Relaxed structures: MgSnTe2

Hydrostatic pressure was applied to MgSnTe2. The atoms and the lattice relaxed at each pressure.

MgSnTe2 (R-3m), relaxed in HSE12s (our DFT code):
{"group": "R-3m", "cell": {"a": 4.352, "c": 42.735}, "sites": [["Mg", "6c", 0, 0, 0.1275], ["Sn", "6c", 0, 0, 0.3775], ["Te", "3a", 0, 0, 0], ["Te", "3b", 0, 0, 0.5], ["Te", "6c", 0, 0, 0.244]]}

MgSnTe2 (R-3m), at 0.5 GPa, relaxed in r2SCAN (our DFT code):
{"group": "R-3m", "cell": {"a": 4.347, "c": 42.783}, "sites": [["Mg", "6c", 0, 0, 0.1275], ["Sn", "6c", 0, 0, 0.3774], ["Te", "3a", 0, 0, 0], ["Te", "3b", 0, 0, 0.5], ["Te", "6c", 0, 0, 0.244]]}

MgSnTe2 (R-3m), at 0.5 GPa, relaxed in PBEsol (our DFT code):
{"group": "R-3m", "cell": {"a": 4.309, "c": 42.23}, "sites": [["Mg", "6c", 0, 0, 0.1274], ["Sn", "6c", 0, 0, 0.3774], ["Te", "3a", 0, 0, 0], ["Te", "3b", 0, 0, 0.5], ["Te", "6c", 0, 0, 0.2442]]}

MgSnTe2 (R-3m), at 0.5 GPa, relaxed in HSE06 (our DFT code):
{"group": "R-3m", "cell": {"a": 4.337, "c": 42.619}, "sites": [["Mg", "6c", 0, 0, 0.1275], ["Sn", "6c", 0, 0, 0.3775], ["Te", "3a", 0, 0, 0], ["Te", "3b", 0, 0, 0.5], ["Te", "6c", 0, 0, 0.2439]]}

MgSnTe2 (R-3m), at 0.5 GPa, relaxed in HSE12s (our DFT code):
{"group": "R-3m", "cell": {"a": 4.337, "c": 42.59}, "sites": [["Mg", "6c", 0, 0, 0.1275], ["Sn", "6c", 0, 0, 0.3775], ["Te", "3a", 0, 0, 0], ["Te", "3b", 0, 0, 0.5], ["Te", "6c", 0, 0, 0.244]]}

MgSnTe2 (R-3m), at 0.5 GPa, relaxed in LDA (CP2K):
{"group": "R-3m", "cell": {"a": 4.303, "c": 42.034}, "sites": [["Mg", "6c", 0, 0, 0.127], ["Sn", "6c", 0, 0, 0.377], ["Te", "3a", 0, 0, 0], ["Te", "3b", 0, 0, 0.5], ["Te", "6c", 0, 0, 0.2451]]}

MgSnTe2 (R-3m), at 1 GPa, relaxed in r2SCAN (our DFT code):
{"group": "R-3m", "cell": {"a": 4.333, "c": 42.642}, "sites": [["Mg", "6c", 0, 0, 0.1275], ["Sn", "6c", 0, 0, 0.3774], ["Te", "3a", 0, 0, 0], ["Te", "3b", 0, 0, 0.5], ["Te", "6c", 0, 0, 0.2439]]}

MgSnTe2 (R-3m), at 1 GPa, relaxed in PBEsol (our DFT code):
{"group": "R-3m", "cell": {"a": 4.295, "c": 42.101}, "sites": [["Mg", "6c", 0, 0, 0.1274], ["Sn", "6c", 0, 0, 0.3774], ["Te", "3a", 0, 0, 0], ["Te", "3b", 0, 0, 0.5], ["Te", "6c", 0, 0, 0.2441]]}

MgSnTe2 (R-3m), at 1 GPa, relaxed in HSE06 (our DFT code):
{"group": "R-3m", "cell": {"a": 4.323, "c": 42.483}, "sites": [["Mg", "6c", 0, 0, 0.1275], ["Sn", "6c", 0, 0, 0.3776], ["Te", "3a", 0, 0, 0], ["Te", "3b", 0, 0, 0.5], ["Te", "6c", 0, 0, 0.2438]]}

MgSnTe2 (R-3m), at 1 GPa, relaxed in HSE12s (our DFT code):
{"group": "R-3m", "cell": {"a": 4.322, "c": 42.454}, "sites": [["Mg", "6c", 0, 0, 0.1275], ["Sn", "6c", 0, 0, 0.3775], ["Te", "3a", 0, 0, 0], ["Te", "3b", 0, 0, 0.5], ["Te", "6c", 0, 0, 0.2439]]}

MgSnTe2 (R-3m), at 1 GPa, relaxed in LDA (CP2K):
{"group": "R-3m", "cell": {"a": 4.289, "c": 41.901}, "sites": [["Mg", "6c", 0, 0, 0.127], ["Sn", "6c", 0, 0, 0.377], ["Te", "3a", 0, 0, 0], ["Te", "3b", 0, 0, 0.5], ["Te", "6c", 0, 0, 0.245]]}

MgSnTe2 (R-3m), at 1.5 GPa, relaxed in r2SCAN (our DFT code):
{"group": "R-3m", "cell": {"a": 4.318, "c": 42.51}, "sites": [["Mg", "6c", 0, 0, 0.1275], ["Sn", "6c", 0, 0, 0.3775], ["Te", "3a", 0, 0, 0], ["Te", "3b", 0, 0, 0.5], ["Te", "6c", 0, 0, 0.2439]]}

MgSnTe2 (R-3m), at 1.5 GPa, relaxed in PBEsol (our DFT code):
{"group": "R-3m", "cell": {"a": 4.282, "c": 41.968}, "sites": [["Mg", "6c", 0, 0, 0.1275], ["Sn", "6c", 0, 0, 0.3775], ["Te", "3a", 0, 0, 0], ["Te", "3b", 0, 0, 0.5], ["Te", "6c", 0, 0, 0.2441]]}

MgSnTe2 (R-3m), at 1.5 GPa, relaxed in HSE06 (our DFT code):
{"group": "R-3m", "cell": {"a": 4.309, "c": 42.351}, "sites": [["Mg", "6c", 0, 0, 0.1276], ["Sn", "6c", 0, 0, 0.3776], ["Te", "3a", 0, 0, 0], ["Te", "3b", 0, 0, 0.5], ["Te", "6c", 0, 0, 0.2438]]}

MgSnTe2 (R-3m), at 1.5 GPa, relaxed in HSE12s (our DFT code):
{"group": "R-3m", "cell": {"a": 4.309, "c": 42.322}, "sites": [["Mg", "6c", 0, 0, 0.1275], ["Sn", "6c", 0, 0, 0.3775], ["Te", "3a", 0, 0, 0], ["Te", "3b", 0, 0, 0.5], ["Te", "6c", 0, 0, 0.2439]]}

MgSnTe2 (R-3m), at 1.5 GPa, relaxed in LDA (CP2K):
{"group": "R-3m", "cell": {"a": 4.276, "c": 41.772}, "sites": [["Mg", "6c", 0, 0, 0.127], ["Sn", "6c", 0, 0, 0.377], ["Te", "3a", 0, 0, 0], ["Te", "3b", 0, 0, 0.5], ["Te", "6c", 0, 0, 0.245]]}

MgSnTe2 (R-3m), at 2 GPa, relaxed in r2SCAN (our DFT code):
{"group": "R-3m", "cell": {"a": 4.305, "c": 42.381}, "sites": [["Mg", "6c", 0, 0, 0.1275], ["Sn", "6c", 0, 0, 0.3775], ["Te", "3a", 0, 0, 0], ["Te", "3b", 0, 0, 0.5], ["Te", "6c", 0, 0, 0.2439]]}

MgSnTe2 (R-3m), at 2 GPa, relaxed in PBEsol (our DFT code):
{"group": "R-3m", "cell": {"a": 4.268, "c": 41.851}, "sites": [["Mg", "6c", 0, 0, 0.1275], ["Sn", "6c", 0, 0, 0.3775], ["Te", "3a", 0, 0, 0], ["Te", "3b", 0, 0, 0.5], ["Te", "6c", 0, 0, 0.2441]]}

MgSnTe2 (R-3m), at 2 GPa, relaxed in HSE06 (our DFT code):
{"group": "R-3m", "cell": {"a": 4.295, "c": 42.226}, "sites": [["Mg", "6c", 0, 0, 0.1276], ["Sn", "6c", 0, 0, 0.3776], ["Te", "3a", 0, 0, 0], ["Te", "3b", 0, 0, 0.5], ["Te", "6c", 0, 0, 0.2438]]}

MgSnTe2 (R-3m), at 2 GPa, relaxed in HSE12s (our DFT code):
{"group": "R-3m", "cell": {"a": 4.295, "c": 42.197}, "sites": [["Mg", "6c", 0, 0, 0.1276], ["Sn", "6c", 0, 0, 0.3775], ["Te", "3a", 0, 0, 0], ["Te", "3b", 0, 0, 0.5], ["Te", "6c", 0, 0, 0.2439]]}

MgSnTe2 (R-3m), at 2 GPa, relaxed in LDA (CP2K):
{"group": "R-3m", "cell": {"a": 4.264, "c": 41.664}, "sites": [["Mg", "6c", 0, 0, 0.127], ["Sn", "6c", 0, 0, 0.3771], ["Te", "3a", 0, 0, 0], ["Te", "3b", 0, 0, 0.5], ["Te", "6c", 0, 0, 0.245]]}
